Relaxed structures: Ga6AlSb7

One point defect at a time was put into Ga6AlSb7: Ga vacancy (site 3 of 6); Ga vacancy (site 4 of 6); Ga-on-Sb antisite (site 2 of 7). The perfect cell has 28 atoms. Its lattice was held, and the atoms relaxed.

Ga6AlSb7 (P1), relaxed in r2SCAN:
28
Lattice="0.0039 -8.6912 0.0008 -9.4513 -2.1686 0.0041 3.9821 4.3448 -9.8593" pbc="T T T"
Ga 3.983 -4.346 -9.851
Ga 3.981 0 -9.852
Sb 2.494 -2.173 -9.502
Sb 2.493 2.173 -9.502
Ga -1.978 -4.344 -8.446
Ga -1.98 0.002 -8.446
Sb -3.468 -6.516 -8.099
Sb -3.47 -2.171 -8.099
Ga 1.494 -2.172 -7.044
Ga 1.492 2.174 -7.044
Sb 0.006 -4.345 -6.684
Sb 0.004 0.001 -6.684
Ga -4.471 -6.516 -5.642
Ga -4.473 -2.171 -5.642
Sb -5.962 -4.343 -5.288
Sb -5.964 0.002 -5.289
Ga -1.002 -4.345 -4.225
Ga -1.004 0.001 -4.225
Sb -2.489 -6.518 -3.873
Sb -2.49 -2.172 -3.874
Al -6.964 -8.687 -2.812
Al -6.966 -4.342 -2.813
Sb 0.984 -4.346 -2.46
Sb 0.982 0 -2.461
Ga -3.472 -6.516 -1.403
Ga -3.474 -2.171 -1.403
Sb -4.96 -8.689 -1.047
Sb -4.962 -4.344 -1.047

A neutral Ga vacancy (site 3 of 6) in Ga6AlSb7 (P1), 28-atom cell, relaxed in r2SCAN:
27
Lattice="0.0039 -8.6912 0.0008 -9.4513 -2.1686 0.0041 3.9821 4.3448 -9.8593" pbc="T T T"
Sb 2.464 -2.176 -9.495
Sb 2.464 2.161 -9.496
Ga -1.961 -4.341 -8.437
Ga -1.9 0.001 -8.404
Sb -3.459 -6.529 -8.102
Sb -3.468 -2.16 -8.102
Ga 1.482 -2.133 -7.013
Ga 1.441 2.092 -7.004
Sb 0.026 -4.357 -6.664
Sb -0.085 -0.041 -6.442
Ga -4.414 -6.542 -5.603
Ga -4.406 -2.168 -5.594
Sb -5.928 -4.35 -5.266
Sb -5.966 -0.012 -5.287
Ga -1.052 -4.338 -4.212
Sb -2.349 -6.66 -3.887
Sb -2.331 -1.993 -3.933
Al -7.023 -8.751 -2.811
Al -7.036 -4.267 -2.812
Sb 0.752 0.013 -2.619
Sb 0.987 -4.341 -2.478
Ga -3.468 -6.504 -1.48
Ga -3.431 -2.138 -1.482
Sb -4.974 -8.686 -1.061
Sb -4.957 -4.302 -1.08
Ga -0.006 -4.352 -0.006
Ga 0 -0.003 -0.045

A neutral Ga vacancy (site 3 of 6) in Ga6AlSb7 (P1), 28-atom cell, relaxed in PBEsol:
27
Lattice="0.0018 -8.6611 0.0021 -9.4083 -2.1633 -0.0027 3.9574 4.3321 -9.8218" pbc="T T T"
Sb 2.43 -2.165 -9.455
Sb 2.436 2.156 -9.456
Ga -1.953 -4.326 -8.403
Ga -1.873 -0.001 -8.363
Sb -3.449 -6.512 -8.09
Sb -3.454 -2.15 -8.077
Ga 1.47 -2.108 -6.968
Ga 1.419 2.071 -6.966
Sb 0.024 -4.338 -6.626
Sb -0.121 -0.043 -6.327
Ga -4.384 -6.527 -5.585
Ga -4.367 -2.153 -5.565
Sb -5.941 -0.013 -5.271
Sb -5.886 -4.332 -5.24
Ga -1.079 -4.327 -4.189
Sb -2.289 -6.713 -3.892
Sb -2.263 -1.913 -3.935
Al -7.012 -8.742 -2.803
Al -7.023 -4.233 -2.802
Sb 0.658 0.016 -2.675
Sb 0.974 -4.325 -2.475
Ga -3.453 -6.487 -1.505
Ga -3.407 -2.124 -1.501
Sb -4.959 -8.658 -1.065
Sb -4.928 -4.284 -1.086
Ga -0.01 0 -0.062
Ga -0.011 -4.337 -0.006

A neutral Ga vacancy (site 4 of 6) in Ga6AlSb7 (P1), 28-atom cell, relaxed in r2SCAN:
27
Lattice="0.0039 -8.6912 0.0008 -9.4513 -2.1686 0.0041 3.9821 4.3448 -9.8593" pbc="T T T"
Ga -5.454 -2.168 -9.841
Ga -5.398 2.175 -9.802
Sb 2.5 -2.186 -9.512
Sb 2.494 2.18 -9.5
Ga -2.024 -4.42 -8.407
Ga -1.991 0.042 -8.415
Sb -3.45 -2.18 -8.079
Sb -3.554 -6.552 -7.85
Ga 1.553 -2.196 -7.007
Ga 1.558 2.176 -6.992
Sb 0.006 -4.356 -6.678
Sb 0.035 -0.007 -6.658
Ga -4.523 -2.166 -5.629
Sb -5.821 -4.484 -5.313
Sb -5.806 0.174 -5.347
Ga -1.06 -4.409 -4.22
Ga -1.066 0.075 -4.216
Sb -2.723 -6.507 -4.052
Sb -2.487 -2.167 -3.892
Al -6.926 -8.657 -2.89
Al -6.963 -4.33 -2.891
Sb 0.97 -4.343 -2.473
Sb 0.987 0.037 -2.482
Ga -3.472 -6.519 -1.463
Ga -3.476 -2.175 -1.417
Sb -4.987 -8.7 -1.04
Sb -4.991 -4.344 -1.043

A neutral Ga vacancy (site 4 of 6) in Ga6AlSb7 (P1), 28-atom cell, relaxed in PBEsol:
27
Lattice="0.0018 -8.6611 0.0021 -9.4083 -2.1633 -0.0027 3.9574 4.3321 -9.8218" pbc="T T T"
Ga -5.433 -2.162 -9.804
Ga -5.352 2.164 -9.755
Sb 2.481 -2.185 -9.489
Sb 2.479 2.178 -9.467
Ga -2.034 -4.416 -8.367
Ga -1.987 0.061 -8.368
Sb -3.438 -2.167 -8.04
Sb -3.575 -6.529 -7.726
Ga 1.559 -2.197 -6.978
Ga 1.569 2.177 -6.954
Sb 0 -4.341 -6.653
Sb 0.052 -0.006 -6.624
Ga -4.537 -2.159 -5.605
Sb -5.718 0.257 -5.351
Sb -5.741 -4.547 -5.312
Ga -1.078 -4.408 -4.208
Ga -1.078 0.089 -4.2
Sb -2.789 -6.484 -4.097
Sb -2.488 -2.158 -3.89
Al -6.889 -8.62 -2.911
Al -6.933 -4.323 -2.911
Sb 0.951 -4.33 -2.471
Sb 0.985 0.042 -2.479
Ga -3.471 -6.498 -1.475
Ga -3.466 -2.171 -1.417
Sb -4.98 -8.675 -1.036
Sb -4.984 -4.331 -1.037

A neutral Ga-on-Sb antisite (site 2 of 7) in Ga6AlSb7 (P1), 28-atom cell, relaxed in r2SCAN:
28
Lattice="0.0039 -8.6912 0.0008 -9.4513 -2.1686 0.0041 3.9821 4.3448 -9.8593" pbc="T T T"
Ga -5.467 -2.151 -9.851
Ga -5.459 -6.519 -9.823
Sb 2.489 -2.168 -9.524
Sb 2.462 2.183 -9.517
Ga -1.934 -4.317 -8.616
Ga -1.985 0.013 -8.461
Sb -3.443 -6.481 -8.092
Sb -3.46 -2.173 -8.092
Ga 1.51 -2.183 -7.056
Ga 1.488 2.178 -7.05
Sb -0.013 -4.345 -6.714
Sb 0.006 -0.007 -6.688
Ga -4.46 -6.519 -5.634
Ga -4.468 -2.157 -5.64
Sb -5.959 -4.34 -5.282
Sb -5.975 0.009 -5.253
Ga -0.989 -4.361 -4.238
Ga -1.003 -0.012 -4.231
Sb -2.494 -6.527 -3.846
Sb -2.495 -2.191 -3.846
Al -6.958 -4.345 -2.793
Al -6.894 -8.713 -2.725
Sb -8.441 -6.538 -2.455
Sb 0.982 -0.002 -2.451
Ga -3.541 -6.661 -1.374
Ga -3.568 -2.024 -1.405
Ga -4.993 -8.683 -1.039
Sb -4.928 -4.346 -1.049

A neutral Ga-on-Sb antisite (site 2 of 7) in Ga6AlSb7 (P1), 28-atom cell, relaxed in PBEsol:
28
Lattice="0.0018 -8.6611 0.0021 -9.4083 -2.1633 -0.0027 3.9574 4.3321 -9.8218" pbc="T T T"
Ga -5.444 -6.498 -9.787
Ga -5.445 -2.141 -9.819
Sb 2.472 -2.155 -9.491
Sb 2.442 2.175 -9.485
Ga -1.933 -4.299 -8.589
Ga -1.981 0.015 -8.435
Sb -3.433 -6.454 -8.064
Sb -3.449 -2.165 -8.063
Ga 1.498 -2.175 -7.031
Ga 1.475 2.171 -7.025
Sb -0.023 -4.328 -6.693
Sb 0 -0.007 -6.666
Ga -4.446 -6.498 -5.615
Ga -4.455 -2.146 -5.621
Sb -5.937 -4.324 -5.268
Sb -5.958 0.01 -5.237
Ga -0.987 -4.347 -4.225
Ga -1.006 -0.014 -4.218
Sb -2.489 -6.503 -3.831
Sb -2.49 -2.187 -3.834
Al -6.927 -4.331 -2.784
Al -6.863 -8.688 -2.711
Sb -8.406 -6.52 -2.454
Sb 0.969 -0.001 -2.442
Ga -3.527 -6.642 -1.369
Ga -3.555 -2.015 -1.401
Ga -4.967 -8.654 -1.038
Sb -4.896 -4.332 -1.05
